Computed properties of Pb5S4Te (Immm)

The starting structure is a calculated one from the Alexandria database (agm006096731).

The geometry is from r2SCAN (our DFT code, 500 eV cutoff) under symmetry constraints. Single-point runs followed with the hybrid HSE06 (VASP) and r2SCAN+rVV10+SOC (our DFT code). Values from PBEsol (our DFT code) follow a separate relaxation.

Computing times, on virtual CPUs of a shared AMD EPYC server
Method | k-points | One run
r2SCAN (our DFT code) | 6×6×6 | 84 s on 1 CPU
r2SCAN (VASP) | 6×6×6 | not given
PBEsol (our DFT code) | 6×6×6 | 52 s on 1 CPU
r2SCAN+rVV10+SOC (our DFT code) | 6×6×6 | 92 s on 4 CPUs
HSE06 (VASP) | 4×4×4 | not given
N12-SX (VASP) | 4×4×4 | not given
One run is the wall time to compute the 10-atom cell from scratch, at fixed geometry with those k-points, plus any analysis of its bands, orbitals and charges, which differs between methods.

The formation energy's elemental references include the S8 molecule.

The crystal is orthorhombic (Immm). Its primitive cell in POSCAR format:
Pb5S4Te
1.0
4.2945 0 0
0 6.1301 0
2.1472 -3.0651 10.7538
S Te Pb
4 1 5
Direct
0.3991 0.1009 0.2017
0.6009 0.8991 0.7983
0.205 0.295 0.59
0.795 0.705 0.41
0 0.5 0
0 0 0
0.8027 0.1973 0.3945
0.1973 0.8027 0.6055
0.6109 0.3891 0.7783
0.3891 0.6109 0.2217

The polar vibrations of monochalcogenides of Ge, Sn or Pb are sensitive to the pseudopotential, the basis and, with a narrow gap or none, the k-mesh. Under one functional, two programs can differ on them by tens of cm⁻¹, and even on whether the cell is stable, so a difference between methods needn't come from the functional. At 0 K, PBEsol finds it unstable, with imaginary vibration at the zone centre (down to 28i cm⁻¹).

Property | Method and value
Band gap (eV) | r2SCAN gives 0.47, HSE06 gives 0.64, PBEsol gives 0.00, r2SCAN+rVV10+SOC gives 0.00
Formation energy (eV/atom) | r2SCAN gives −0.622, PBEsol gives −0.493
Volume per atom (Å³) | r2SCAN gives 28.31, PBEsol gives 27.25
Bulk modulus (GPa) | PBEsol gives 55
Harmonic-mean hole mass (m_e) | r2SCAN gives 0.13
Shear modulus (GPa) | PBEsol gives 24
Debye temperature from elasticity (K) | PBEsol gives 194
Highest TO phonon at Γ (cm⁻¹) | PBEsol gives 222

In r2SCAN the gap is nearly direct; the valence edge is mainly Te p and Pb s; the conduction edge is mainly Pb p.